Relaxed structures: Ti2CSi

Biaxial strain was applied to Ti2CSi in the (0001) plane. Positive strain is tensile. Indices refer to the conventional cell of the ordered crystal (R-3m). The atoms and the rest of the lattice relaxed, so that the only stress is the imposed one.

Ti2CSi (R-3m), -1.6% biaxial strain in the (0001) plane, relaxed in PBEsol (GPAW):
{"group": "R-3m", "cell": {"a": 2.978, "c": 19.531}, "sites": [["C", "3b", 0, 0, 0.5], ["Si", "3a", 0, 0, 0], ["Ti", "6c", 0, 0, 0.2272]]}

Ti2CSi (R-3m), -0.8% biaxial strain in the (0001) plane, relaxed in PBEsol (GPAW):
{"group": "R-3m", "cell": {"a": 3.002, "c": 19.422}, "sites": [["C", "3b", 0, 0, 0.5], ["Si", "3a", 0, 0, 0], ["Ti", "6c", 0, 0, 0.2271]]}

Ti2CSi (R-3m), +0.8% biaxial strain in the (0001) plane, relaxed in PBEsol (GPAW):
{"group": "R-3m", "cell": {"a": 3.05, "c": 19.213}, "sites": [["C", "3b", 0, 0, 0.5], ["Si", "3a", 0, 0, 0], ["Ti", "6c", 0, 0, 0.227]]}

Ti2CSi (R-3m), +1.6% biaxial strain in the (0001) plane, relaxed in PBEsol (GPAW):
{"group": "R-3m", "cell": {"a": 3.075, "c": 19.109}, "sites": [["C", "3b", 0, 0, 0.5], ["Si", "3a", 0, 0, 0], ["Ti", "6c", 0, 0, 0.2269]]}

Ti2CSi (R-3m), +1.6% biaxial strain in the (0001) plane, other dimensions held, relaxed in PBEsol (GPAW):
{"group": "R-3m", "cell": {"a": 3.075, "c": 19.317}, "sites": [["C", "3b", 0, 0, 0.5], ["Si", "3a", 0, 0, 0], ["Ti", "6c", 0, 0, 0.2266]]}
